Relaxed structures: Zr2Ti2C3N

Films of Zr2Ti2C3N with (11-20) faces were cut to different thicknesses. Each has the bulk's composition, and bare surfaces. Indices refer to the conventional cell of the ordered crystal (R-3m). The in-plane lattice was held at the bulk's, and all atoms relaxed.

Zr2Ti2C3N (R-3m), relaxed in r2SCAN (VASP):
{"group": "R-3m", "cell": {"a": 3.19, "c": 31.242}, "sites": [["C", "3b", 0, 0, 0.5], ["C", "6c", 0, 0, 0.2567], ["N", "3a", 0, 0, 0], ["Ti", "6c", 0, 0, 0.3729], ["Zr", "6c", 0, 0, 0.1228]]}

Zr2Ti2C3N (R-3m), relaxed in PBEsol (Quantum ESPRESSO):
{"group": "R-3m", "cell": {"a": 3.162, "c": 30.935}, "sites": [["C", "3b", 0, 0, 0.5], ["C", "6c", 0, 0, 0.2567], ["N", "3a", 0, 0, 0], ["Ti", "6c", 0, 0, 0.3725], ["Zr", "6c", 0, 0, 0.1225]]}

The (11-20) surface of Zr2Ti2C3N (R-3m), 4.7 Å film, relaxed in r2SCAN (VASP):
24
Lattice="10.5757 0.0021 0 -0.9633 5.4404 0 0 0 16.1644" pbc="T T F"
C 5.288 0.001 6.468
C 2.163 1.129 6.5
Zr 6.314 2.05 6.508
Zr 3.299 3.392 6.508
C 7.449 4.314 6.5
Ti 9.266 0.758 6.714
N -0.482 2.72 6.679
Ti 0.346 4.685 6.714
N 0 0 8.082
Zr 3.773 0.641 8.082
C 7.776 1.466 8.082
Ti 0.926 1.998 8.082
C 4.806 2.721 8.082
Ti 8.686 3.445 8.082
C 1.837 3.976 8.082
Zr 5.839 4.802 8.082
Ti 9.266 0.758 9.45
N -0.482 2.72 9.486
Ti 0.346 4.685 9.45
C 5.288 0.001 9.696
C 2.163 1.129 9.664
Zr 6.314 2.05 9.657
Zr 3.299 3.392 9.657
C 7.449 4.314 9.664

The (11-20) surface of Zr2Ti2C3N (R-3m), 4.7 Å film, relaxed in PBEsol (Quantum ESPRESSO):
24
Lattice="10.4721 0.0002 0 -0.9548 5.3929 0 0 0 16.1644" pbc="T T F"
C 5.236 0 6.471
C 2.152 1.145 6.511
Zr 6.253 2.064 6.521
Zr 3.264 3.329 6.521
C 7.366 4.248 6.511
Ti 9.18 0.768 6.727
N -0.477 2.696 6.674
Ti 0.337 4.625 6.727
N 0 0 8.082
Zr 3.742 0.623 8.082
C 7.704 1.455 8.082
Ti 0.925 1.971 8.082
C 4.759 2.697 8.082
Ti 8.592 3.422 8.082
C 1.813 3.938 8.082
Zr 5.775 4.77 8.082
Ti 9.18 0.768 9.438
Ti 0.337 4.625 9.438
N -0.477 2.696 9.49
Zr 6.253 2.064 9.644
Zr 3.264 3.329 9.644
C 5.236 0 9.693
C 2.152 1.145 9.653
C 7.366 4.248 9.653

The (11-20) surface of Zr2Ti2C3N (R-3m), 6.3 Å film, relaxed in r2SCAN (VASP):
32
Lattice="10.5757 0.0021 0 -0.9633 5.4404 0 0 0 17.7466" pbc="T T F"
C 5.288 0.001 6.461
Zr 6.305 2.042 6.486
Zr 3.308 3.4 6.486
C 2.144 1.204 6.564
C 7.468 4.239 6.564
Ti 9.243 0.692 6.808
N -0.482 2.72 6.768
Ti 0.369 4.75 6.808
Ti 0.938 2.023 7.925
C 4.806 2.721 7.911
Ti 8.674 3.419 7.925
Zr 3.805 0.653 7.975
C 7.778 1.427 7.964
C 1.835 4.016 7.964
Zr 5.807 4.79 7.975
N 0 0 8.085
N -0.482 2.72 9.662
C 5.288 0.001 9.836
Ti 9.156 0.699 9.822
C 2.317 1.296 9.782
Zr 6.289 2.07 9.771
Zr 3.324 3.373 9.771
C 7.296 4.147 9.782
Ti 0.457 4.743 9.822
Ti 0.851 2.03 10.939
Ti 8.762 3.413 10.939
N 0 0 10.978
C 7.95 1.519 11.183
C 1.663 3.924 11.183
Zr 3.789 0.68 11.261
C 4.806 2.721 11.286
Zr 5.823 4.762 11.261

The (11-20) surface of Zr2Ti2C3N (R-3m), 6.3 Å film, relaxed in PBEsol (Quantum ESPRESSO):
32
Lattice="10.4721 0.0002 0 -0.9548 5.3929 0 0 0 17.7466" pbc="T T F"
C 5.236 0 6.475
Zr 6.25 2.036 6.505
Zr 3.267 3.357 6.505
C 2.123 1.191 6.577
C 7.394 4.202 6.577
Ti 9.162 0.704 6.822
N -0.477 2.696 6.777
Ti 0.356 4.689 6.822
C 4.759 2.697 7.933
Zr 3.767 0.642 7.992
C 7.703 1.417 7.988
Ti 0.927 1.996 7.962
Ti 8.591 3.397 7.962
C 1.815 3.976 7.988
Zr 5.751 4.751 7.992
N 0 0 8.105
N -0.477 2.696 9.641
C 5.236 0 9.813
Ti 9.068 0.701 9.785
C 2.292 1.279 9.758
Zr 6.228 2.054 9.755
Zr 3.289 3.339 9.755
C 7.225 4.114 9.758
Ti 0.449 4.692 9.785
Ti 0.833 1.993 10.924
Ti 8.684 3.4 10.924
N 0 0 10.97
Zr 3.745 0.66 11.242
C 7.872 1.506 11.169
C 1.645 3.887 11.169
Zr 5.773 4.733 11.242
C 4.759 2.697 11.272

The (11-20) surface of Zr2Ti2C3N (R-3m), 7.9 Å film, relaxed in r2SCAN (VASP):
40
Lattice="10.5757 0.0021 0 -0.9633 5.4404 0 0 0 19.3288" pbc="T T F"
C 5.288 0.001 6.393
Zr 6.334 2.025 6.449
Zr 3.278 3.418 6.449
C 2.068 1.148 6.524
C 7.545 4.295 6.524
Ti 9.302 0.738 6.815
N -0.482 2.72 6.787
Ti 0.311 4.705 6.815
C 4.806 2.721 7.864
Zr 3.787 0.657 7.978
C 7.792 1.434 8.008
C 1.821 4.008 8.008
Zr 5.825 4.785 7.978
Ti 0.949 2.015 8.062
Ti 8.663 3.427 8.062
N 0 0 8.187
C 5.288 0.001 9.664
Ti 9.185 0.712 9.664
C 2.291 1.299 9.664
Zr 6.294 2.07 9.664
N -0.482 2.72 9.664
Zr 3.318 3.373 9.664
C 7.321 4.144 9.664
Ti 0.428 4.731 9.664
N 0 0 11.142
C 7.792 1.434 11.321
Ti 0.949 2.015 11.267
Ti 8.663 3.427 11.267
C 1.821 4.008 11.321
Zr 3.787 0.657 11.35
Zr 5.825 4.785 11.35
C 4.806 2.721 11.465
Ti 9.302 0.738 12.514
N -0.482 2.72 12.542
Ti 0.311 4.705 12.514
C 2.068 1.148 12.804
C 7.545 4.295 12.804
C 5.288 0.001 12.936
Zr 6.334 2.025 12.88
Zr 3.278 3.418 12.88

The (11-20) surface of Zr2Ti2C3N (R-3m), 7.9 Å film, relaxed in PBEsol (Quantum ESPRESSO):
40
Lattice="10.4721 0.0002 0 -0.9548 5.3929 0 0 0 19.3288" pbc="T T F"
C 5.236 0 6.418
C 2.056 1.158 6.549
Zr 6.283 2.032 6.479
Zr 3.234 3.361 6.479
C 7.461 4.235 6.549
Ti 9.221 0.744 6.834
N -0.477 2.696 6.793
Ti 0.297 4.649 6.834
C 4.759 2.697 7.893
Zr 3.75 0.644 7.995
C 7.722 1.421 8.028
C 1.795 3.972 8.028
Zr 5.767 4.749 7.995
Ti 0.935 1.993 8.097
Ti 8.582 3.4 8.097
N 0 0 8.201
C 5.236 0 9.664
Ti 9.098 0.711 9.664
C 2.269 1.285 9.664
Zr 6.228 2.057 9.664
N -0.477 2.696 9.664
Zr 3.289 3.336 9.664
C 7.248 4.108 9.664
Ti 0.419 4.682 9.664
N 0 0 11.128
Ti 0.935 1.993 11.232
Ti 8.582 3.4 11.232
Zr 3.75 0.644 11.334
C 7.722 1.421 11.301
C 1.795 3.972 11.301
Zr 5.767 4.749 11.334
C 4.759 2.697 11.435
Ti 9.221 0.744 12.494
N -0.477 2.696 12.536
Ti 0.297 4.649 12.494
C 2.056 1.158 12.78
Zr 6.283 2.032 12.849
Zr 3.234 3.361 12.849
C 7.461 4.235 12.78
C 5.236 0 12.91
